Relaxed structures: BiTaSe4

In BiTaSe4, every Ta atom was replaced by V or Nb. Each began in the structure of BiTaSe4, and the atoms and the lattice relaxed within its symmetry.

BiVSe4 (Pnna), held on the lattice of BiTaSe4, spin-polarized, relaxed in PBEsol (GPAW):
{"group": "Pnna", "cell": {"a": 7.423, "b": 14.773, "c": 5.627}, "sites": [["Bi", "4c", 0.25, 0, 0.2088], ["Se", "8e", 0.0314, 0.6239, 0.5344], ["Se", "8e", 0.242, 0.1798, 0.5057], ["V", "4d", 0.0331, 0.75, 0.25]]}
